Relaxed structures: TiIrO4

One point defect at a time was put into TiIrO4: Ir-on-Ti antisite; Ir vacancy. The perfect cell has 24 atoms. Its lattice was held, and the atoms relaxed.

A neutral Ir-on-Ti antisite in TiIrO4 (Cmmm), 24-atom cell, relaxed in PBEsol (VASP):
{"group": "Immm", "cell": {"a": 6.416, "b": 6.454, "c": 12.261}, "sites": [["Ir", "2a", 0, 0, 0], ["Ir", "4j", 0, 0.5, 0.1252], ["Ir", "4j", 0, 0.5, 0.3749], ["O", "4g", 0, 0.3045, 0], ["O", "4h", 0, 0.3047, 0.5], ["O", "8l", 0, 0.3053, 0.2494], ["O", "8m", 0.1922, 0, 0.3753], ["O", "8m", 0.1953, 0, 0.1285], ["Ti", "2c", 0, 0, 0.5], ["Ti", "4i", 0, 0, 0.2527]]}
